Relaxed structures: AgInSn

In AgInSn, every Ag atom was replaced by Cu, Pd or Au. Each began in the structure of AgInSn, and the atoms and the lattice relaxed within its symmetry.

AgInSn (P2/m), relaxed in BEEF-vdW (VASP):
{"group": "P2/m", "cell": {"a": 6.955, "b": 3.214, "c": 6.985, "beta": 105.71}, "sites": [["Ag", "2m", 0.0055, 0, 0.7755], ["In", "2n", 0.3117, 0.5, 0.0896], ["Sn", "2n", 0.2754, 0.5, 0.5709]]}

AgInSn (P2/m), relaxed in r2SCAN+SOC (our DFT code):
{"group": "P2/m", "cell": {"a": 6.805, "b": 3.099, "c": 6.877, "beta": 106.79}, "sites": [["Ag", "2m", 0.0015, 0, 0.783], ["In", "2n", 0.3167, 0.5, 0.0944], ["Sn", "2n", 0.2706, 0.5, 0.5793]]}

AgInSn (P2/m), relaxed in HSE06 (our DFT code):
{"group": "P2/m", "cell": {"a": 6.867, "b": 3.086, "c": 6.932, "beta": 107.1}, "sites": [["Ag", "2m", 0.2202, 0, 0.9989], ["In", "2n", 0.0957, 0.5, 0.3164], ["Sn", "2n", 0.4159, 0.5, 0.7265]]}

PdInSn (started in Cmmm), relaxed in r2SCAN+SOC (our DFT code):
{"group": "P2/m", "cell": {"a": 6.422, "b": 3.229, "c": 7.025, "beta": 117.19}, "sites": [["In", "2n", 0.1312, 0.5, 0.2625], ["Pd", "2m", 0.2586, 0, 0.9999], ["Sn", "2n", 0.363, 0.5, 0.7256]]}

PdInSn (Cmmm), relaxed in HSE06 (our DFT code):
{"group": "Cmmm", "cell": {"a": 6.438, "b": 12.397, "c": 3.228}, "sites": [["In", "4j", 0, 0.1318, 0.5], ["Pd", "4g", 0.2416, 0.5, 0], ["Sn", "4j", 0, 0.3629, 0.5]]}

AuInSn (P2/m), relaxed in BEEF-vdW (VASP):
{"group": "P2/m", "cell": {"a": 6.776, "b": 3.272, "c": 7.115, "beta": 104.74}, "sites": [["Au", "2m", 0.0005, 0, 0.244], ["In", "2n", 0.2904, 0.5, 0.0714], ["Sn", "2n", 0.2794, 0.5, 0.5699]]}

AuInSn (P2/m), relaxed in r2SCAN+SOC (our DFT code):
{"group": "P2/m", "cell": {"a": 6.506, "b": 3.104, "c": 7.081, "beta": 104.64}, "sites": [["Au", "2m", 0.0117, 0, 0.2412], ["In", "2n", 0.2948, 0.5, 0.0668], ["Sn", "2n", 0.2801, 0.5, 0.5768]]}

AuInSn (P2/m), relaxed in HSE06 (our DFT code):
{"group": "P2/m", "cell": {"a": 6.574, "b": 3.043, "c": 7.18, "beta": 104.48}, "sites": [["Au", "2m", 0.0128, 0, 0.2453], ["In", "2n", 0.2955, 0.5, 0.0661], ["Sn", "2n", 0.2849, 0.5, 0.5812]]}

CuInSn (P2/m), held on the lattice of AgInSn, relaxed in PBEsol (our DFT code):
{"group": "P2/m", "cell": {"a": 6.686, "b": 3.086, "c": 6.779, "beta": 105.53}, "sites": [["Cu", "2m", 0.0032, 0, 0.2168], ["In", "2n", 0.2929, 0.5, 0.081], ["Sn", "2n", 0.2503, 0.5, 0.5774]]}

CuInSn (P2/m), held on the lattice of AgInSn, relaxed in HSE06 (our DFT code):
{"group": "P2/m", "cell": {"a": 6.868, "b": 3.088, "c": 6.923, "beta": 107.06}, "sites": [["Cu", "2m", 0.1803, 0, 0.9634], ["In", "2n", 0.1471, 0.5, 0.2965], ["Sn", "2n", 0.3785, 0.5, 0.7437]]}
